Crystal record: BaSr3Sc2O6 (C2)

BaSr3Sc2O6 was modelled from Ba2LaO3 (C2/c) by replacing 75% of the Ba by Sr in an ordered pattern, then replacing La by Sc.

Method
Structure relaxed by PBEsol in the program VASP. Relaxed separately: the machine-learned potential SevenNet-l3i5.

Computing times, on virtual CPUs of a shared Intel Xeon server
Method | k-points | One run
PBEsol (VASP) | 6×6×6 | 2.8 min on 6 CPUs
r2SCAN (VASP) | 6×6×6 | 4.9 min on 6 CPUs
HSE06 (VASP) | 3×3×3 | 15 min on 16 CPUs
SevenNet-l3i5 | n/a | under 1 s on 1 CPU
One run is the wall time to compute the 12-atom cell from scratch, at fixed geometry with those k-points, plus any analysis of its bands, orbitals and charges, which differs between methods.

An atom moved by 0.8 Å as the cell relaxed, so its bonds may not be those that it was built with. The cell's proportions changed by 23% as it relaxed. The density of states is a broadened average over interpolated bands, and can be 20% or more from the value at the Fermi level itself.

Structure
The crystal is monoclinic (C2). Its primitive cell in POSCAR format:
BaSr3Sc2O6
1.0
1.0382 5.7754 -3.1984
1.012 -5.7101 -3.1176
-4.3206 2.8877 -3.1701
O Sr Ba Sc
6 3 1 2
Direct
0.3182 0.1854 0.0209
0.6609 0.8146 0.0209
0.4043 0.7458 0.7068
0.8889 0.2542 0.7068
0.0886 0.7341 0.2762
0.6352 0.2659 0.2762
0.662 0.5 0.6759
0.8383 0 0.3234
0.3333 0.5 0.3334
0.1634 0 0.6732
0.5046 0 0.9908
0.0022 0.5 0.9955

Stability
At 0 K, SevenNet-l3i5 finds it unstable, with imaginary vibration at the zone centre (down to 38i cm⁻¹).

Properties
Method | Formation energy (eV/atom) | Volume per atom (Å³) | Density of states within 0.4 eV of E_F (states/eV per atom)
PBEsol | −2.758 | 16.17 | 0.27
SevenNet-l3i5 | −2.643 | 16.94 | n/a

It has no band gap in PBEsol.